Crystal record: Zr3WSe6 (R-3)

Zr3WSe6 was derived from Zr3CrSe6 (R-3) by replacing Cr by W.

Method
VASP relaxed the cell in r2SCAN, with PBE PAW potentials (Se, Zr_sv, W_sv), a 450 eV cutoff, Gaussian smearing of 0.1 eV. That geometry also served for LDA (GPAW). A copy was also relaxed with PBEsol (VASP) and the machine-learned potential PET-OMat-S.

Computing times, on virtual CPUs of a shared Intel Xeon server
Method | k-points | One run
r2SCAN (VASP) | 6×6×6 | not given
r2SCAN (GPAW) | 6×6×6 | 5.1 min on 8 CPUs
PBEsol (VASP) | 6×6×6 | not given
LDA (GPAW) | 6×6×6 | 2.3 min on 4 CPUs
revTPSS (VASP) | 6×6×6 | not given
HSE06 (VASP) | 4×4×4 | not given
PET-OMat-S | n/a | under 1 s on 1 CPU
One run is the wall time to compute the 10-atom cell from scratch, at fixed geometry with those k-points, plus any analysis of its bands, orbitals and charges, which differs between methods.

The density of states is a broadened average over interpolated bands, and can be 20% or more from the value at the Fermi level itself.

Structure
The crystal is trigonal (R-3). Its primitive cell in POSCAR format:
Zr3WSe6
1.0
3.2845 1.8963 5.9317
-3.2845 1.8963 5.9317
0 -3.7927 5.9317
W Se Zr
1 6 3
Direct
0 0 0
0.5867 0.9229 0.263
0.4133 0.0771 0.737
0.9229 0.263 0.5867
0.0771 0.737 0.4133
0.263 0.5867 0.9229
0.737 0.4133 0.0771
0.5 0.5 0.5
0.8356 0.8356 0.8356
0.1644 0.1644 0.1644

Properties
Property | r2SCAN | PBEsol | PET-OMat-S | LDA
Formation energy (eV/atom) | −1.189 | −1.073 | −1.049 | n/a
Volume per atom (Å³) | 22.17 | 21.11 | 22.33 | n/a
Bulk modulus (GPa) | n/a | n/a | 74 | n/a
Density of states at E_F (states/eV per atom) | 0.54 | 0.61 | n/a | 0.61

It has no band gap in r2SCAN, and the states at the Fermi level are mainly W d and Zr d.

Stability
At 0 K, PET-OMat-S finds no imaginary vibration in a supercell of 80 atoms.